Relaxed structures: RbLi4La

Films of RbLi4La with (11-20) faces were cut to different thicknesses. Each has the bulk's composition, and bare surfaces. Indices refer to the conventional cell of the ordered crystal (P6/mmm). The in-plane lattice was held at the bulk's, and all atoms relaxed.

The (11-20) surface of RbLi4La (P6/mmm), 7.8 Å film, relaxed in PBEsol (GPAW):
18
Lattice="8.8795 0 0 0 9.0634 0 0 0 18.2331" pbc="T T F"
Rb 4.44 4.532 6.033
Li 1.492 1.543 6.417
Li 7.387 1.543 6.417
Li 1.492 7.521 6.417
Li 7.387 7.521 6.417
La 0 4.532 7.668
La 0 0 9.117
Rb 4.44 0 9.117
Li 2.449 2.926 9.117
Li 6.431 2.926 9.117
Li 2.449 6.137 9.117
Li 6.431 6.137 9.117
La 0 4.532 10.565
Li 1.492 1.543 11.816
Li 7.387 1.543 11.816
Li 1.492 7.521 11.816
Li 7.387 7.521 11.816
Rb 4.44 4.532 12.2
